Relaxed structures: NbPt2Se6

In NbPt2Se6, every Pt atom was replaced by Ti or Sn. Each began in the structure of NbPt2Se6, and the atoms and the lattice relaxed within its symmetry.

NbSn2Se6 (C2/m), held on the lattice of NbPt2Se6, relaxed in PBE+D3(BJ) (VASP):
{"group": "C2/m", "cell": {"a": 12.777, "b": 3.659, "c": 8.386, "beta": 102.88}, "sites": [["Nb", "2b", 0, 0.5, 0], ["Se", "4i", 0.0131, 0.5, 0.3063], ["Se", "4i", 0.1453, 0, 0.0048], ["Se", "4i", 0.1753, 0, 0.6506], ["Sn", "4i", 0.1704, 0, 0.3285]]}
